Relaxed structures: Ag4CdGe2S7

In Ag4CdGe2S7, one S atom in 14 (site 7 of 7) was replaced by Si or Sn. All runs used one cell of 28 atoms, in which the atoms and the lattice relaxed.

Si substituting for S (site 7 of 7) in Ag4CdGe2S7 (Cc), 1 in 14, relaxed in HSE06:
28
Lattice="0.1662 -6.7724 -0.2684 -9.0641 3.5979 0.1577 0.6283 -0.4351 -10.6166" pbc="T T T"
Ag 0.053 -6.23 -10.465
Si -7.251 2.528 -10.158
Ag -4.062 -1.359 -9.87
Ag -0.436 -2.065 -9.255
S -3.843 1.087 -8.831
S -0.161 -4.582 -8.588
Ge -5.626 -4.518 -8.538
S -5.072 -2.48 -7.8
Ge -1.887 -5.663 -7.632
S -1.468 -0.994 -7.114
Cd -7.128 -1.29 -6.979
S -6.715 1.198 -6.518
Ag -3.297 -2.321 -5.926
S -2.443 -4.733 -5.745
Ag -8.668 2.596 -5.252
Ag -4.802 1.018 -4.905
S -7.481 -2.068 -4.498
Ag -0.664 -4.852 -3.916
S -4.196 -1.374 -3.663
S -0.707 -2.29 -3.313
Ge -5.971 -2.632 -2.95
S -5.653 1.998 -2.659
Ge -2.394 -1.32 -2.19
S -1.854 -5.973 -2.021
Cd -7.899 1.352 -1.484
Ag -3.823 -4.718 -0.989
S -6.83 -2.019 -0.915
S -2.945 -2.362 -0.368

Si substituting for S (site 7 of 7) in Ag4CdGe2S7 (Cc), 1 in 14, relaxed in PBEsol:
28
Lattice="0.2163 -6.4968 -0.2745 -8.9671 3.5224 0.164 0.6271 -0.4369 -10.4757" pbc="T T T"
Ag 0.112 -5.952 -10.462
Si -7.282 2.337 -9.999
Ag -4.101 -1.21 -9.93
Ag -0.52 -1.978 -9.169
S -3.853 1.044 -8.7
S -0.047 -4.377 -8.584
Ge -5.579 -4.272 -8.388
S -4.942 -2.228 -7.745
Ge -1.787 -5.426 -7.569
S -1.412 -1.041 -7.012
Cd -7.031 -1.202 -6.877
S -6.599 1.227 -6.265
Ag -3.303 -2.239 -5.867
S -2.257 -4.499 -5.637
Ag -8.527 2.573 -5.24
Ag -4.617 0.971 -4.823
S -7.424 -1.866 -4.425
Ag -0.541 -4.41 -3.76
S -4.094 -1.303 -3.694
S -0.473 -2.009 -3.198
Ge -5.894 -2.532 -2.938
S -5.623 1.81 -2.626
Ge -2.303 -1.215 -2.186
S -1.85 -5.553 -2.03
Cd -7.644 0.884 -1.233
Ag -3.883 -4.58 -0.93
S -6.753 -1.867 -0.879
S -2.958 -2.255 -0.373

Si substituting for S (site 7 of 7) in Ag4CdGe2S7 (Cc), 1 in 14, relaxed in r2SCAN:
28
Lattice="0.1647 -6.5937 -0.2858 -9.0254 3.5018 0.1701 0.6294 -0.4493 -10.6489" pbc="T T T"
Ag 0.036 -6.038 -10.593
Si -7.272 2.381 -10.167
Ag -4.029 -1.266 -10.024
Ag -0.472 -1.975 -9.292
S -3.848 1.063 -8.836
S -0.137 -4.455 -8.663
Ge -5.648 -4.372 -8.551
S -5.032 -2.329 -7.892
Ge -1.874 -5.512 -7.684
S -1.447 -1.017 -7.109
Cd -7.102 -1.235 -7.008
S -6.693 1.228 -6.459
Ag -3.384 -2.185 -5.943
S -2.437 -4.569 -5.802
Ag 0.323 -0.944 -5.334
Ag -4.735 0.885 -4.93
S -7.405 -1.958 -4.517
Ag -0.653 -4.753 -4.047
S -4.14 -1.373 -3.663
S -0.587 -2.256 -3.246
Ge -5.949 -2.61 -2.964
S -5.641 1.839 -2.659
Ge -2.32 -1.315 -2.195
S -1.847 -5.763 -2.097
Cd -7.745 1.004 -1.303
Ag -3.871 -4.71 -0.967
S -6.826 -1.949 -0.927
S -2.938 -2.337 -0.379

Sn substituting for S (site 7 of 7) in Ag4CdGe2S7 (Cc), 1 in 14, relaxed in HSE06:
28
Lattice="0.1317 -6.6662 -0.2952 -9.0624 3.4889 0.2001 0.6646 -0.4559 -10.8646" pbc="T T T"
Ag -0.231 -6.09 -10.756
Sn -7.41 2.22 -10.412
Ag -4.054 -1.362 -10.176
Ag -0.846 -2.063 -9.353
S -3.775 1.063 -8.963
S -0.148 -4.527 -8.787
Ge -5.616 -4.489 -8.639
S -5.055 -2.404 -8.037
Ge -1.869 -5.578 -7.784
S -1.422 -1.005 -7.165
Cd -7.1 -1.26 -7.109
S -6.603 1.171 -6.528
Ag -3.373 -2.271 -6.101
S -2.413 -4.633 -5.906
Ag -8.625 2.431 -5.249
Ag -4.691 0.982 -4.891
S -7.469 -2.062 -4.647
Ag -0.656 -4.757 -4.062
S -4.129 -1.409 -3.788
S -0.594 -2.267 -3.324
Ge -5.968 -2.575 -3.082
S -5.603 1.952 -2.665
Ge -2.335 -1.343 -2.28
S -1.908 -5.868 -2.18
Cd -7.643 0.743 -1.473
S -6.792 -1.823 -1.117
Ag -3.871 -4.755 -0.939
S -2.98 -2.356 -0.458

Sn substituting for S (site 7 of 7) in Ag4CdGe2S7 (Cc), 1 in 14, relaxed in PBEsol:
28
Lattice="0.2165 -6.5235 -0.3035 -8.9667 3.5315 0.206 0.6633 -0.4776 -10.6491" pbc="T T T"
Ag -0.206 -5.947 -10.606
Sn -7.466 2.179 -10.19
Ag -3.952 -1.32 -10.033
Ag -0.978 -2.019 -9.199
S -3.794 1.017 -8.78
S -0.04 -4.393 -8.717
Ge -5.543 -4.358 -8.46
S -4.908 -2.277 -7.875
Ge -1.75 -5.451 -7.655
Cd -6.985 -1.21 -6.976
S -1.39 -1.043 -7.02
S -6.487 1.177 -6.265
Ag -3.308 -2.339 -5.97
S -2.151 -4.526 -5.708
Ag -8.4 2.529 -5.34
Ag -4.535 1.092 -4.759
S -7.396 -1.919 -4.518
Ag -0.419 -4.378 -3.775
S -4.051 -1.31 -3.823
S -0.434 -1.975 -3.332
Ge -5.844 -2.496 -3.01
S -5.553 1.872 -2.581
Ge -2.274 -1.235 -2.311
S -1.855 -5.588 -2.183
Cd -7.576 0.683 -1.378
S -6.62 -1.741 -1.007
Ag -3.82 -4.709 -0.863
S -2.932 -2.319 -0.511

Sn substituting for S (site 7 of 7) in Ag4CdGe2S7 (Cc), 1 in 14, relaxed in r2SCAN:
28
Lattice="0.148 -6.5997 -0.3102 -9.0143 3.4778 0.1945 0.6454 -0.4783 -10.8526" pbc="T T T"
Ag -0.286 -6.002 -10.778
Sn -7.465 2.188 -10.373
Ag -3.97 -1.356 -10.213
Ag -0.971 -2.004 -9.362
S -3.789 1.035 -8.948
S -0.14 -4.454 -8.813
Ge -5.623 -4.441 -8.638
S -5.016 -2.355 -8.067
Ge -1.853 -5.515 -7.796
Cd -7.068 -1.241 -7.127
S -1.412 -1.009 -7.14
S -6.58 1.177 -6.475
Ag -3.411 -2.216 -6.098
S -2.387 -4.558 -5.918
Ag -8.566 2.444 -5.255
Ag -4.651 0.95 -4.881
S -7.388 -2.015 -4.647
Ag -0.614 -4.716 -4.127
S -4.087 -1.396 -3.801
S -0.534 -2.25 -3.352
Ge -5.917 -2.57 -3.068
S -5.573 1.885 -2.642
Ge -2.282 -1.341 -2.314
S -1.861 -5.79 -2.231
Cd -7.616 0.709 -1.412
S -6.725 -1.807 -1.092
Ag -3.844 -4.814 -0.917
S -2.93 -2.386 -0.505
